Relaxed structures: PdPtNi2Ge2

In PdPtNi2Ge2, every Pd atom was replaced by Co or Ru. Each began in the structure of PdPtNi2Ge2, and the atoms and the lattice relaxed within its symmetry.

PdPtNi2Ge2 (P4mm), relaxed in PBEsol (VASP):
{"group": "P4mm", "cell": {"a": 3.602, "c": 6.174}, "sites": [["Ge", "1a", 0, 0, 0.7521], ["Ge", "1b", 0.5, 0.5, 0.2459], ["Ni", "2c", 0, 0.5, 0.9998], ["Pd", "1a", 0, 0, 0.3587], ["Pt", "1b", 0.5, 0.5, 0.6423]]}

RuPtNi2Ge2 (P4mm), spin-polarized, relaxed in PBEsol (VASP):
{"group": "P4mm", "cell": {"a": 3.573, "c": 6.156}, "sites": [["Ge", "1a", 0, 0, 0.7456], ["Ge", "1b", 0.5, 0.5, 0.2512], ["Ni", "2c", 0, 0.5, 0.0006], ["Pt", "1b", 0.5, 0.5, 0.6476], ["Ru", "1a", 0, 0, 0.3531]]}

CoPtNi2Ge2 (P4mm), held on the lattice of PdPtNi2Ge2, spin-polarized, relaxed in r2SCAN (VASP):
{"group": "P4mm", "cell": {"a": 3.626, "c": 6.179}, "sites": [["Co", "1a", 0, 0, 0.357], ["Ge", "1a", 0, 0, 0.743], ["Ge", "1b", 0.5, 0.5, 0.2483], ["Ni", "2c", 0, 0.5, 0.0034], ["Pt", "1b", 0.5, 0.5, 0.6433]]}

CoPtNi2Ge2 (P4mm), held on the lattice of PdPtNi2Ge2, spin-polarized, relaxed in PBEsol (VASP):
{"group": "P4mm", "cell": {"a": 3.602, "c": 6.175}, "sites": [["Co", "1a", 0, 0, 0.3553], ["Ge", "1a", 0, 0, 0.7404], ["Ge", "1b", 0.5, 0.5, 0.2519], ["Ni", "2c", 0, 0.5, 0.0036], ["Pt", "1b", 0.5, 0.5, 0.6437]]}
